Relaxed structures: Ni3Cu2Ga

Films of Ni3Cu2Ga with (100) faces were cut to different thicknesses. Each has the bulk's composition, and bare surfaces. Indices refer to the conventional cell of the ordered crystal (Cmmm). On the tetragonal axes of the simpler crystal in which Cu and Ga aren't told apart, (100) is of the type {110}. The in-plane lattice was held at the bulk's, and all atoms relaxed.

The (100) surface of Ni3Cu2Ga (Cmmm), 3.7 Å film, relaxed in r2SCAN:
12
Lattice="3.355 0 0 0 10.8883 0 0 0 14.8278" pbc="T T F"
Cu 1.677 3.558 6.423
Cu 1.677 7.331 6.423
Ga 1.677 0 6.547
Ni 0 5.444 6.497
Ni 0 1.744 6.685
Ni 0 9.144 6.685
Ni 0 3.7 8.143
Ni 0 7.188 8.143
Ni 0 0 8.331
Ga 1.677 5.444 8.281
Cu 1.677 1.886 8.405
Cu 1.677 9.002 8.405

The (100) surface of Ni3Cu2Ga (Cmmm), 3.7 Å film, relaxed in PBEsol:
12
Lattice="3.3521 0 0 0 10.853 0 0 0 14.8278" pbc="T T F"
Cu 1.676 3.552 6.432
Cu 1.676 7.301 6.432
Ga 1.676 0 6.529
Ni 0 5.427 6.513
Ni 0 1.746 6.678
Ni 0 9.107 6.678
Ni 0 3.68 8.15
Ni 0 7.173 8.15
Ni 0 0 8.315
Ga 1.676 5.427 8.299
Cu 1.676 1.875 8.396
Cu 1.676 8.978 8.396

The (100) surface of Ni3Cu2Ga (Cmmm), 5.5 Å film, relaxed in r2SCAN:
18
Lattice="3.355 0 0 0 10.8883 0 0 0 16.6557" pbc="T T F"
Ga 1.677 0 6.425
Cu 1.677 3.578 6.513
Cu 1.677 7.31 6.513
Ni 0 1.741 6.579
Ni 0 5.444 6.632
Ni 0 9.147 6.579
Ni 0 0 8.328
Cu 1.677 1.823 8.328
Ni 0 3.597 8.328
Ga 1.677 5.444 8.328
Ni 0 7.291 8.328
Cu 1.677 9.065 8.328
Ni 0 5.444 10.024
Ni 0 1.741 10.077
Cu 1.677 3.578 10.143
Cu 1.677 7.31 10.143
Ni 0 9.147 10.077
Ga 1.677 0 10.23

The (100) surface of Ni3Cu2Ga (Cmmm), 5.5 Å film, relaxed in PBEsol:
18
Lattice="3.3521 0 0 0 10.853 0 0 0 16.6557" pbc="T T F"
Ga 1.676 0 6.428
Cu 1.676 3.568 6.516
Cu 1.676 7.285 6.516
Ni 0 1.743 6.587
Ni 0 5.427 6.632
Ni 0 9.11 6.587
Ni 0 0 8.328
Cu 1.676 1.818 8.328
Ni 0 3.585 8.328
Ga 1.676 5.427 8.328
Ni 0 7.268 8.328
Cu 1.676 9.035 8.328
Ni 0 5.427 10.023
Ni 0 1.743 10.069
Cu 1.676 3.568 10.139
Cu 1.676 7.285 10.139
Ni 0 9.11 10.069
Ga 1.676 0 10.227

The (100) surface of Ni3Cu2Ga (Cmmm), 7.3 Å film, relaxed in r2SCAN:
24
Lattice="3.355 0 0 0 10.8883 0 0 0 18.4836" pbc="T T F"
Ga 1.677 0 6.471
Cu 1.677 3.555 6.478
Cu 1.677 7.333 6.478
Ni 0 1.719 6.609
Ni 0 5.444 6.579
Ni 0 9.169 6.609
Ni 0 3.607 8.27
Ga 1.677 5.444 8.276
Ni 0 7.281 8.27
Ni 0 0 8.401
Cu 1.677 1.828 8.364
Cu 1.677 9.06 8.364
Cu 1.677 3.616 10.119
Ni 0 5.444 10.083
Cu 1.677 7.272 10.119
Ga 1.677 0 10.207
Ni 0 1.837 10.214
Ni 0 9.052 10.214
Ni 0 0 11.905
Ni 0 3.725 11.874
Ni 0 7.164 11.874
Cu 1.677 1.889 12.005
Ga 1.677 5.444 12.012
Cu 1.677 8.999 12.005

The (100) surface of Ni3Cu2Ga (Cmmm), 7.3 Å film, relaxed in PBEsol:
24
Lattice="3.3521 0 0 0 10.853 0 0 0 18.4836" pbc="T T F"
Ga 1.676 0 6.473
Cu 1.676 3.548 6.488
Cu 1.676 7.305 6.488
Ni 0 1.724 6.618
Ni 0 5.427 6.588
Ni 0 9.129 6.618
Ni 0 3.595 8.277
Ga 1.676 5.427 8.285
Ni 0 7.258 8.277
Ni 0 0 8.396
Cu 1.676 1.823 8.365
Cu 1.676 9.03 8.365
Cu 1.676 3.604 10.119
Ni 0 5.427 10.088
Cu 1.676 7.249 10.119
Ga 1.676 0 10.198
Ni 0 1.831 10.207
Ni 0 9.022 10.207
Ni 0 0 11.896
Ni 0 3.703 11.866
Ni 0 7.15 11.866
Cu 1.676 1.879 11.996
Ga 1.676 5.427 12.011
Cu 1.676 8.974 11.996
